Computed properties of ZrCuSn (P-6m2)

This crystal was derived from ZrCuGa (P-6m2) by replacing Ga by Sn.

Method
The geometry is from r2SCAN (our DFT code, 500 eV cutoff) under symmetry constraints. Values from the hybrid HSE06 (our DFT code) follow a separate relaxation.

Computing times, on virtual CPUs of a shared AMD EPYC server
Method | k-points | One run
r2SCAN (our DFT code) | 10×10×6 | 60 s on 1 CPU
SCAN (GPAW) | 10×10×6 | not given
TM (VASP) | 10×10×6 | not given
HSE06 (our DFT code) | 8×8×5 | 50 s on 4 CPUs
One run is the wall time to compute the 6-atom cell from scratch, at fixed geometry with those k-points, plus any analysis of its bands, orbitals and charges, which differs between methods.

The plasma energy is the unscreened one, from the bands' slopes on the Fermi surface, which was sampled on a fine grid of its own, and not on the k-mesh. It is not the plasmon's energy, which is shifted by transitions between bands. Among metals that have been measured, Drude fits to optical data mostly come within 10% of such values for simple and noble metals. They are up to about 40% lower for transition metals and their compounds, and lower still for strongly correlated ones. The mean over directions is a root mean square. The product ρλ of resistivity and mean free path follows from the Fermi surface alone, which was sampled on a fine grid of its own, and not on the k-mesh. It assumes one mean free path λ for all electrons, and gives neither ρ nor λ by itself. The smaller it is, the less resistivity a thin film's or wire's surfaces add. As a guide to real films it is rough: among metals that have been measured, fits to resistivity against thickness match it for some, and are larger for most, at times tenfold. The mean over directions is a harmonic one. HSE06 tends to make a metal's bands too wide and its moments too large, so a GGA is often nearer to measurement.

Structure
{"space_group": "P-6m2 (No. 187)", "abc_angstrom": [4.415, 4.415, 6.689], "angles": [90, 90, 120], "sites": [["Cu", "2h", 0.3333, 0.6667, 0.1967], ["Sn", "2i", 0.6667, 0.3333, 0.2583], ["Zr", "1a", 0, 0, 0], ["Zr", "1b", 0, 0, 0.5]]}

Properties
Property | r2SCAN | HSE06
Formation energy (eV/atom) | −0.386 | −0.421
Volume per atom (Å³) | 18.82 | 18.80
Drude plasma energy (mean over directions), in eV | 1.76 | n/a
Resistivity times mean free path, ρλ (mean over directions), in 10⁻¹⁶ Ω m² | 39.7 | n/a

It has no band gap in r2SCAN, and the states at the Fermi level are mainly Zr d. It has none in HSE06 either.

Stability
At 0 K, r2SCAN finds no imaginary vibration in a supercell of 192 atoms.